Relaxed structures: InGa3Te4

A uniaxial stress strained InGa3Te4 along [1-100]. Positive strain is tensile. The atoms and the rest of the lattice relaxed, so that the only stress is the imposed one.

InGa3Te4 (P3m1), -2% uniaxial strain along [1-100], relaxed in PBE+D3(BJ) (GPAW):
{"group": "Cm", "cell": {"a": 7.016, "b": 4.156, "c": 33.67, "beta": 90.02}, "sites": [["Ga", "2a", 0.0058, 0, 0.4612], ["Ga", "2a", 0.006, 0, 0.9618], ["Ga", "2a", 0.006, 0, 0.0345], ["Ga", "2a", 0.1633, 0.5, 0.2062], ["Ga", "2a", 0.1635, 0.5, 0.7172], ["Ga", "2a", 0.1635, 0.5, 0.79], ["In", "2a", 0.0068, 0, 0.5386], ["In", "2a", 0.1643, 0.5, 0.2837], ["Te", "2a", 0.1695, 0.5, 0.5833], ["Te", "2a", 0.1696, 0.5, 0.4234], ["Te", "2a", 0.1697, 0.5, 0.9242], ["Te", "2a", 0.1698, 0.5, 0.072], ["Te", "2a", 0.327, 0, 0.3285], ["Te", "2a", 0.3271, 0, 0.1683], ["Te", "2a", 0.3272, 0, 0.6796], ["Te", "2a", 0.3274, 0, 0.8276]]}

InGa3Te4 (P3m1), +1% uniaxial strain along [1-100], relaxed in PBE+D3(BJ) (GPAW):
{"group": "Cm", "cell": {"a": 7.231, "b": 4.124, "c": 33.415, "beta": 90.01}, "sites": [["Ga", "2a", 0.0018, 0, 0.4609], ["Ga", "2a", 0.0019, 0, 0.9614], ["Ga", "2a", 0.0019, 0, 0.0348], ["Ga", "2a", 0.3326, 0, 0.2058], ["Ga", "2a", 0.3327, 0, 0.717], ["Ga", "2a", 0.3327, 0, 0.7904], ["In", "2a", 0.0022, 0, 0.539], ["In", "2a", 0.333, 0, 0.2839], ["Te", "2a", 0.1645, 0.5, 0.3283], ["Te", "2a", 0.1646, 0.5, 0.1683], ["Te", "2a", 0.1647, 0.5, 0.6797], ["Te", "2a", 0.1647, 0.5, 0.8277], ["Te", "2a", 0.3339, 0, 0.5832], ["Te", "2a", 0.334, 0, 0.4234], ["Te", "2a", 0.334, 0, 0.9243], ["Te", "2a", 0.334, 0, 0.0719]]}
